Computed properties of Sn8GeC7 (P-4)

This crystal was modelled from Sn8GeSi7 (P-4; itself made from GeSi7 by substitution) by replacing Si by C.

Structure relaxed by r2SCAN in the program VASP. Relaxed separately: PBEsol (VASP) and the machine-learned potential PET-OMat-S.

Computing times, on virtual CPUs of a shared Intel Xeon server
Method | k-points | One run
r2SCAN (VASP) | 6×6×3 | not given
r2SCAN (GPAW) | 6×6×3 | 3.8 min on 8 CPUs
PBEsol (VASP) | 6×6×3 | not given
HSE06 (VASP) | 3×3×2 | not given
PET-OMat-S | n/a | under 1 s on 1 CPU
One run is the wall time to compute the 16-atom cell from scratch, at fixed geometry with those k-points, plus any analysis of its bands, orbitals and charges, which differs between methods.

An atom moved by 1.4 Å as the cell relaxed, so its bonds may not be those that it was built with. A machine-learned potential finds that this structure, once disturbed, distorts and gains at least 127 meV per atom. The formation energy's elemental references include diamond-cubic C. The density of states is a broadened average over interpolated bands, and can be 20% or more from the value at the Fermi level itself.

Property | r2SCAN | PBEsol | PET-OMat-S
Formation energy (eV/atom) | 0.842 | 0.834 | 0.777
Volume per atom (Å³) | 20.83 | 20.00 | 21.21
Density of states within 0.4 eV of E_F (states/eV per atom) | 0.34 | 0.35 | n/a

It has no band gap in r2SCAN, and the states at the Fermi level are mainly Sn p and C p.

At 0 K, PET-OMat-S finds it unstable, with imaginary vibration at the zone centre (down to 93i cm⁻¹). In r2SCAN it is unstable against its elements.

The crystal is tetragonal (P-4). Its primitive cell in extended XYZ format, in Å:
16
Lattice="5.3181 0 0 0 5.3181 0 0 0 11.785" pbc="T T T"
C 3.803 0.654 1.076
C 2.659 0 1.147
C 1.515 4.664 1.076
C 2.659 2.659 5.892
C 0 2.659 10.638
C 0.654 1.515 10.709
C 4.664 3.803 10.709
Ge 0 0 0
Sn 2.659 2.659 0
Sn 0 2.659 2.457
Sn 1.898 1.263 4.35
Sn 3.42 4.055 4.35
Sn 4.055 1.898 7.435
Sn 2.659 0 9.328
Sn 1.263 3.42 7.435
Sn 0 0 5.892